Relaxed structures: AlB2N3

Hydrostatic pressure was applied to AlB2N3. The atoms and the lattice relaxed at each pressure.

AlB2N3 (Imm2), relaxed in r2SCAN (VASP):
{"group": "Imm2", "cell": {"a": 2.724, "b": 8.176, "c": 3.914}, "sites": [["Al", "2b", 0, 0.5, 0.9984], ["B", "4d", 0, 0.1706, 0.0055], ["N", "2a", 0, 0, 0.1907], ["N", "4d", 0, 0.3144, 0.2749]]}

AlB2N3 (Imm2), relaxed in BEEF-vdW (VASP):
{"group": "Imm2", "cell": {"a": 2.737, "b": 8.215, "c": 3.935}, "sites": [["Al", "2b", 0, 0.5, 0.0015], ["B", "4d", 0, 0.1706, 0.9944], ["N", "2a", 0, 0, 0.8104], ["N", "4d", 0, 0.314, 0.7246]]}

AlB2N3 (Imm2), relaxed in rSCAN (VASP):
{"group": "Imm2", "cell": {"a": 2.718, "b": 8.159, "c": 3.907}, "sites": [["Al", "2b", 0, 0.5, 0.0015], ["B", "4d", 0, 0.1706, 0.9944], ["N", "2a", 0, 0, 0.8096], ["N", "4d", 0, 0.3143, 0.725]]}

AlB2N3 (Imm2), at 2 GPa, relaxed in r2SCAN (VASP):
{"group": "Imm2", "cell": {"a": 2.718, "b": 8.16, "c": 3.906}, "sites": [["Al", "2b", 0, 0.5, 0.9986], ["B", "4d", 0, 0.1706, 0.0054], ["N", "2a", 0, 0, 0.1906], ["N", "4d", 0, 0.3143, 0.275]]}

AlB2N3 (Imm2), at 2 GPa, relaxed in PBEsol (VASP):
{"group": "Imm2", "cell": {"a": 2.71, "b": 8.159, "c": 3.908}, "sites": [["Al", "2b", 0, 0.5, 0.0006], ["B", "4d", 0, 0.1707, 0.9951], ["N", "2a", 0, 0, 0.8126], ["N", "4d", 0, 0.3133, 0.7233]]}

AlB2N3 (Imm2), at 2 GPa, relaxed in BEEF-vdW (VASP):
{"group": "Imm2", "cell": {"a": 2.73, "b": 8.198, "c": 3.927}, "sites": [["Al", "2b", 0, 0.5, 0.0013], ["B", "4d", 0, 0.1706, 0.9945], ["N", "2a", 0, 0, 0.8106], ["N", "4d", 0, 0.3139, 0.7245]]}

AlB2N3 (Imm2), at 2 GPa, relaxed in rSCAN (VASP):
{"group": "Imm2", "cell": {"a": 2.712, "b": 8.143, "c": 3.899}, "sites": [["Al", "2b", 0, 0.5, 0.9987], ["B", "4d", 0, 0.1706, 0.0054], ["N", "2a", 0, 0, 0.1902], ["N", "4d", 0, 0.3142, 0.2751]]}

AlB2N3 (Imm2), at 4 GPa, relaxed in r2SCAN (VASP):
{"group": "Imm2", "cell": {"a": 2.711, "b": 8.144, "c": 3.899}, "sites": [["Al", "2b", 0, 0.5, 0.0012], ["B", "4d", 0, 0.1706, 0.9947], ["N", "2a", 0, 0, 0.8096], ["N", "4d", 0, 0.3143, 0.7249]]}

AlB2N3 (Imm2), at 4 GPa, relaxed in PBEsol (VASP):
{"group": "Imm2", "cell": {"a": 2.703, "b": 8.143, "c": 3.9}, "sites": [["Al", "2b", 0, 0.5, 0.0004], ["B", "4d", 0, 0.1708, 0.9952], ["N", "2a", 0, 0, 0.8128], ["N", "4d", 0, 0.3132, 0.7233]]}

AlB2N3 (Imm2), at 4 GPa, relaxed in BEEF-vdW (VASP):
{"group": "Imm2", "cell": {"a": 2.723, "b": 8.181, "c": 3.918}, "sites": [["Al", "2b", 0, 0.5, 0.9989], ["B", "4d", 0, 0.1706, 0.0053], ["N", "2a", 0, 0, 0.1893], ["N", "4d", 0, 0.3139, 0.2756]]}

AlB2N3 (Imm2), at 4 GPa, relaxed in rSCAN (VASP):
{"group": "Imm2", "cell": {"a": 2.705, "b": 8.128, "c": 3.891}, "sites": [["Al", "2b", 0, 0.5, 0.0011], ["B", "4d", 0, 0.1706, 0.9947], ["N", "2a", 0, 0, 0.8099], ["N", "4d", 0, 0.3142, 0.7248]]}

AlB2N3 (Imm2), at 6 GPa, relaxed in r2SCAN (VASP):
{"group": "Imm2", "cell": {"a": 2.705, "b": 8.129, "c": 3.891}, "sites": [["Al", "2b", 0, 0.5, 0.001], ["B", "4d", 0, 0.1706, 0.9948], ["N", "2a", 0, 0, 0.8097], ["N", "4d", 0, 0.3142, 0.7249]]}

AlB2N3 (Imm2), at 6 GPa, relaxed in PBEsol (VASP):
{"group": "Imm2", "cell": {"a": 2.697, "b": 8.127, "c": 3.892}, "sites": [["Al", "2b", 0, 0.5, 0.0002], ["B", "4d", 0, 0.1708, 0.9953], ["N", "2a", 0, 0, 0.8129], ["N", "4d", 0, 0.3132, 0.7232]]}

AlB2N3 (Imm2), at 6 GPa, relaxed in BEEF-vdW (VASP):
{"group": "Imm2", "cell": {"a": 2.716, "b": 8.164, "c": 3.91}, "sites": [["Al", "2b", 0, 0.5, 0.0009], ["B", "4d", 0, 0.1706, 0.9948], ["N", "2a", 0, 0, 0.8109], ["N", "4d", 0, 0.3139, 0.7243]]}

AlB2N3 (Imm2), at 6 GPa, relaxed in rSCAN (VASP):
{"group": "Imm2", "cell": {"a": 2.699, "b": 8.113, "c": 3.884}, "sites": [["Al", "2b", 0, 0.5, 0.0009], ["B", "4d", 0, 0.1706, 0.9948], ["N", "2a", 0, 0, 0.81], ["N", "4d", 0, 0.3141, 0.7247]]}

AlB2N3 (Imm2), at 8 GPa, relaxed in r2SCAN (VASP):
{"group": "Imm2", "cell": {"a": 2.699, "b": 8.114, "c": 3.884}, "sites": [["Al", "2b", 0, 0.5, 0.0008], ["B", "4d", 0, 0.1706, 0.9949], ["N", "2a", 0, 0, 0.8098], ["N", "4d", 0, 0.3142, 0.7248]]}

AlB2N3 (Imm2), at 8 GPa, relaxed in PBEsol (VASP):
{"group": "Imm2", "cell": {"a": 2.691, "b": 8.112, "c": 3.885}, "sites": [["Al", "2b", 0, 0.5, 0], ["B", "4d", 0, 0.1708, 0.9954], ["N", "2a", 0, 0, 0.813], ["N", "4d", 0, 0.3132, 0.7231]]}

AlB2N3 (Imm2), at 8 GPa, relaxed in BEEF-vdW (VASP):
{"group": "Imm2", "cell": {"a": 2.71, "b": 8.148, "c": 3.902}, "sites": [["Al", "2b", 0, 0.5, 0.0007], ["B", "4d", 0, 0.1706, 0.9949], ["N", "2a", 0, 0, 0.811], ["N", "4d", 0, 0.3138, 0.7242]]}

AlB2N3 (Imm2), at 8 GPa, relaxed in rSCAN (VASP):
{"group": "Imm2", "cell": {"a": 2.693, "b": 8.098, "c": 3.877}, "sites": [["Al", "2b", 0, 0.5, 0.9992], ["B", "4d", 0, 0.1706, 0.0051], ["N", "2a", 0, 0, 0.1898], ["N", "4d", 0, 0.3141, 0.2754]]}
